Crystal record: Mn3FeTe4 (P-3m1)

The starting structure is that of MnTe (P6_3/mmc), with 1/4 of the Mn replaced by Fe in one ordered arrangement.

We optimised the atoms and lattice with plane-wave PBEsol in VASP, keeping the symmetry. For comparison we relaxed it with the machine-learned potential SevenNet-0.

Computing times, on virtual CPUs of a shared server
Method | k-points | One run
PBEsol (VASP) | 10×10×4 | 2.9 min on 6 CPUs
SevenNet-0 | n/a | under 1 s on 1 CPU
One run is the wall time to compute the 8-atom cell from scratch, at fixed geometry with those k-points, plus any analysis of its bands, orbitals and charges, which differs between methods.

The density of states is a broadened average over interpolated bands, and can be 20% or more from the value at the Fermi level itself. The formation energy's elemental references include antiferromagnetic fcc Mn. The spins were started parallel, and another order may lie lower.

The crystal is trigonal (P-3m1). Its primitive cell in extended XYZ format, in Å:
8
Lattice="4.0981 0 0 -2.049 3.549 0 0 0 10.8707" pbc="T T T"
Mn 0 0 8.274
Mn 0 0 2.596
Mn 0 0 5.435
Fe 0 0 0
Te 0 2.366 9.697
Te 2.049 1.183 1.174
Te 0 2.366 4.009
Te 2.049 1.183 6.862

Property | Method and value
Formation energy (eV/atom) | PBEsol gives −0.024, SevenNet-0 gives −0.090
Spin moment per atom (μB) | PBEsol gives 1.53
Volume per atom (Å³) | PBEsol gives 19.76, SevenNet-0 gives 21.53
Bulk modulus (GPa) | SevenNet-0 gives 48
Density of states at E_F (states/eV per atom) | PBEsol gives 0.76

It has no band gap in PBEsol, and the states at the Fermi level are mainly Mn d.

At 0 K, SevenNet-0 finds no imaginary vibration in a supercell of 32 atoms.